Relaxed structures: PtCoO2

A uniaxial stress strained PtCoO2 along [0001]. Positive strain is tensile. Indices refer to the conventional cell of the ordered crystal (R-3m). The atoms and the rest of the lattice relaxed, so that the only stress is the imposed one.

PtCoO2 (R-3m), +1% uniaxial strain along [0001], relaxed in PBEsol (Quantum ESPRESSO):
{"group": "R-3m", "cell": {"a": 2.798, "c": 17.908}, "sites": [["Co", "3b", 0, 0, 0.5], ["O", "6c", 0, 0, 0.1119], ["Pt", "3a", 0, 0, 0]]}

PtCoO2 (R-3m), +2% uniaxial strain along [0001], relaxed in PBEsol (Quantum ESPRESSO):
{"group": "R-3m", "cell": {"a": 2.79, "c": 18.086}, "sites": [["Co", "3b", 0, 0, 0.5], ["O", "6c", 0, 0, 0.1117], ["Pt", "3a", 0, 0, 0]]}

PtCoO2 (R-3m), +3% uniaxial strain along [0001], relaxed in PBEsol (Quantum ESPRESSO):
{"group": "R-3m", "cell": {"a": 2.782, "c": 18.263}, "sites": [["Co", "3b", 0, 0, 0.5], ["O", "6c", 0, 0, 0.1115], ["Pt", "3a", 0, 0, 0]]}

PtCoO2 (R-3m), +3% uniaxial strain along [0001], other dimensions held, relaxed in PBEsol (Quantum ESPRESSO):
{"group": "R-3m", "cell": {"a": 2.806, "c": 18.263}, "sites": [["Co", "3b", 0, 0, 0.5], ["O", "6c", 0, 0, 0.1117], ["Pt", "3a", 0, 0, 0]]}
